Relaxed structures: Li2MgPb

In Li2MgPb, every Mg atom was replaced by In or Hg. Each began in the structure of Li2MgPb, and the atoms and the lattice relaxed within its symmetry.

Li2MgPb (P63/mmc), relaxed in PBE (Quantum ESPRESSO):
{"group": "P6_3/mmc", "cell": {"a": 4.918, "c": 8.741}, "sites": [["Li", "4f", "1/3", "2/3", 0.5809], ["Mg", "2b", 0, 0, 0.25], ["Pb", "2c", "1/3", "2/3", 0.25]]}

Li2MgPb (P63/mmc), relaxed in WC (SIESTA):
{"group": "P6_3/mmc", "cell": {"a": 4.92, "c": 8.724}, "sites": [["Li", "4f", "1/3", "2/3", 0.5807], ["Mg", "2b", 0, 0, 0.25], ["Pb", "2c", "1/3", "2/3", 0.25]]}

Li2InPb (P63/mmc), unstable to distortion according to a learned potential, relaxed in r2SCAN (VASP):
{"group": "P6_3/mmc", "cell": {"a": 5.133, "c": 8.682}, "sites": [["In", "2b", 0, 0, 0.25], ["Li", "4f", "1/3", "2/3", 0.579], ["Pb", "2c", "1/3", "2/3", 0.25]]}

Li2HgPb (P63/mmc), unstable to distortion according to a learned potential, relaxed in PBE (Quantum ESPRESSO):
{"group": "P6_3/mmc", "cell": {"a": 5.01, "c": 8.915}, "sites": [["Hg", "2b", 0, 0, 0.25], ["Li", "4f", "1/3", "2/3", 0.5808], ["Pb", "2c", "1/3", "2/3", 0.25]]}

Li2HgPb (P63/mmc), unstable to distortion according to a learned potential, relaxed in r2SCAN (VASP):
{"group": "P6_3/mmc", "cell": {"a": 4.933, "c": 8.835}, "sites": [["Hg", "2b", 0, 0, 0.25], ["Li", "4f", "1/3", "2/3", 0.5829], ["Pb", "2c", "1/3", "2/3", 0.25]]}

Li2HgPb (P63/mmc), unstable to distortion according to a learned potential, relaxed in WC (SIESTA):
{"group": "P6_3/mmc", "cell": {"a": 4.89, "c": 8.722}, "sites": [["Hg", "2b", 0, 0, 0.25], ["Li", "4f", "1/3", "2/3", 0.5831], ["Pb", "2c", "1/3", "2/3", 0.25]]}

Li2HgPb (P63/mmc), held on the lattice of Li2MgPb, relaxed in PBEsol (VASP):
{"group": "P6_3/mmc", "cell": {"a": 4.861, "c": 8.625}, "sites": [["Hg", "2b", 0, 0, 0.25], ["Li", "4f", "1/3", "2/3", 0.5823], ["Pb", "2c", "1/3", "2/3", 0.25]]}

Li2HgPb (P63/mmc), held on the lattice of Li2MgPb, relaxed in r2SCAN (VASP):
{"group": "P6_3/mmc", "cell": {"a": 4.862, "c": 8.708}, "sites": [["Hg", "2b", 0, 0, 0.25], ["Li", "4f", "1/3", "2/3", 0.5826], ["Pb", "2c", "1/3", "2/3", 0.25]]}
